Computed properties of BaGdS2 (R-3m)

This crystal was modelled from BaGdO2 (R-3m) by replacing O by S.

PBEsol: plane-wave DFT (VASP), gave the structure
PET-OMat-S: machine-learned potential, relaxed for itself
r2SCAN: meta-GGA DFT (VASP), at the PBEsol geometry

Computing times, on virtual CPUs of a shared AMD EPYC server
Method | k-points | One run
PBEsol (VASP) | 12×12×12 | 3.1 min on 12 CPUs
r2SCAN (VASP) | 12×12×12 | 17 min on 4 CPUs
SCAN+rVV10 (VASP) | 12×12×12 | 17 min on 4 CPUs
PET-OMat-S | n/a | under 1 s on 1 CPU
One run is the wall time to compute the 4-atom cell from scratch, at fixed geometry with those k-points, plus any analysis of its bands, orbitals and charges, which differs between methods.

The formation energy's elemental references include the S8 molecule. PBEsol: Without U the 4f levels lie too near the Fermi level. r2SCAN: Without U the 4f levels lie too near the Fermi level. The Fermi velocity is from interpolated bands, which at times puts it 10 to 20% too low. The density of states is a broadened average over interpolated bands, and can be 20% or more from the value at the Fermi level itself. The spins were started parallel, and another order may lie lower.

Trigonal, R-3m (No. 166, hexagonal axes), with a = 4.090 Å, c = 21.089 Å
S 6c (0, 0, 0.2381)
Ba 3a (0, 0, 0)
Gd 3b (0, 0, 1/2)

At 0 K, PET-OMat-S finds no imaginary vibration in a supercell of 16 atoms.

Property | PBEsol | PET-OMat-S | r2SCAN
Formation energy (eV/atom) | −2.147 | −2.045 | n/a
Spin moment per atom (μB) | 1.72 | n/a | 1.78
Volume per atom (Å³) | 25.45 | 26.92 | n/a
Bulk modulus (GPa) | n/a | 57 | n/a
Density of states at E_F (states/eV per atom) | 0.81 | n/a | 0.39
Mean Fermi velocity (10⁵ m/s) | 2.8 | n/a | 5.9

It has no band gap in PBEsol, and the states at the Fermi level are mainly Gd f. All-electron LDA in the program Elk disagrees on the density of states at E_F, giving 1.35 states/eV per atom. r2SCAN-L in the program VASP has no result, as it failed a test of convergence.